Crystal record: ZrNb3CrN5 (R3m)

The starting structure is that of NbN (Fm-3m), with 1/5 of the Nb replaced by Cr and 1/5 of the Nb replaced by Zr in one ordered arrangement.

We optimised the atoms and lattice with plane-wave r2SCAN in VASP, keeping the symmetry. For comparison we relaxed it with PBEsol (VASP) and the machine-learned potential MACE-MPA-0.

Computing times, on virtual CPUs of a shared AMD EPYC server
Method | k-points | One run
r2SCAN (VASP) | 11×11×11 | not given
PBEsol (VASP) | 11×11×11 | not given
TM (VASP) | 11×11×11 | not given
MACE-MPA-0 | n/a | under 1 s on 1 CPU
PBEsol+DMFT (w2dynamics) | 12×12×12 | 24 min on 16 CPUs
One run is the wall time to compute the 10-atom cell from scratch, at fixed geometry with those k-points, plus any analysis of its bands, orbitals and charges, which differs between methods. DMFT's k-points and times are for primitive cells, which can have fewer atoms, and one run covers its bands and all the iterations of its loop.

A machine-learned potential finds that this structure, once disturbed, distorts and gains at least 23 meV per atom. r2SCAN tends to overstate a metal's moments. The density of states is a broadened average over interpolated bands, and can be 20% or more from the value at the Fermi level itself. The spins were started parallel, and another order may lie lower.

The crystal is trigonal (R3m). Its primitive cell in POSCAR format:
ZrNb3CrN5
1.0
1.5575 2.6977 0
-1.5575 2.6977 0
0 -1.7985 12.6767
N Cr Zr Nb
5 1 1 3
Direct
0.9973 0.9973 0.9919
0.5974 0.5974 0.7921
0.2044 0.2044 0.6131
0.8031 0.8031 0.4092
0.3982 0.3982 0.1946
0.9003 0.9003 0.7009
0.1014 0.1014 0.3041
0.2987 0.2987 0.8961
0.5021 0.5021 0.5063
0.6973 0.6973 0.0918

Formation energy (eV/atom): r2SCAN gives −1.231, PBEsol gives −1.222, MACE-MPA-0 gives −0.994
Spin moment per atom (μB): r2SCAN gives 0.25, PBEsol gives 0.19
Volume per atom (Å³): r2SCAN gives 10.65, PBEsol gives 10.31, MACE-MPA-0 gives 10.74
Bulk modulus (GPa): MACE-MPA-0 gives 280
Density of states at E_F (states/eV per atom): r2SCAN gives 0.41, PBEsol gives 0.44

It has no band gap in r2SCAN. Dynamical mean-field theory (PBEsol+DMFT in w2dynamics; U = 5.7 eV and J = 0.7 eV on Cr d; U = 3.1 eV and J = 0.48 eV on Nb d; a static U of 6 eV on N p) describes the paramagnet at 600 K. Such results depend on U and J, and some true Mott insulators stay metals. The paramagnet is a bad metal, in which d electrons of Cr scatter too strongly to form quasiparticles, so it has no mass enhancement. It has unscreened d moments of up to 2.5 μB.

At 0 K, MACE-MPA-0 finds it unstable, with imaginary vibration in a supercell of 40 atoms (down to 111i cm⁻¹).